Monoclinic Mg3Au2Zn4 from first principles

The starting structure is a calculated one from the Alexandria database (agm005656601).

Structure relaxed by r2SCAN in our DFT code. Relaxed separately: PBEsol (our DFT code) and the machine-learned potential PET-MAD-S 1.6.

Computing times, on virtual CPUs of a shared AMD EPYC server
Method | k-points | One run
r2SCAN (our DFT code) | 8×8×6 | 1.8 min on 1 CPU
r2SCAN (VASP) | 8×8×6 | not given
PBEsol (our DFT code) | 8×8×6 | 84 s on 1 CPU
r2SCAN+SOC (our DFT code) | 8×8×6 | 70 s on 4 CPUs
HSE06 (our DFT code) | 8×8×6 | 67 s on 8 CPUs
PET-MAD-S 1.6 | n/a | under 1 s on 1 CPU
One run is the wall time to compute the 9-atom cell from scratch, at fixed geometry with those k-points, plus any analysis of its bands, orbitals and charges, which differs between methods.

The density of states is a broadened average over interpolated bands, and can be 20% or more from the value at the Fermi level itself.

The crystal is monoclinic, C2/m (No. 12), with a = 12.819 Å, b = 4.248 Å, c = 6.173 Å, β = 109.2°. Its sites are Mg 2a (0, 0, 0), 4i (0.1410, 0, 0.510); Zn 4i (0.2550, 0, 0.142), 4i (0.4650, 0, 0.289); Au 4i (0.6439, 0, 0.180).

Property | r2SCAN | PBEsol | PET-MAD-S 1.6
Formation energy (eV/atom) | −0.270 | −0.262 | −0.294
Volume per atom (Å³) | 17.64 | 17.40 | 17.60
Bulk modulus (GPa) | n/a | 68 | 73
Density of states at E_F (states/eV per atom) | 0.31 | 0.31 | n/a
Highest phonon at Γ (cm⁻¹) | n/a | 270 | 273

It has no band gap in r2SCAN. It has none in HSE06 either.

At 0 K, PBEsol finds no imaginary vibration at the zone centre.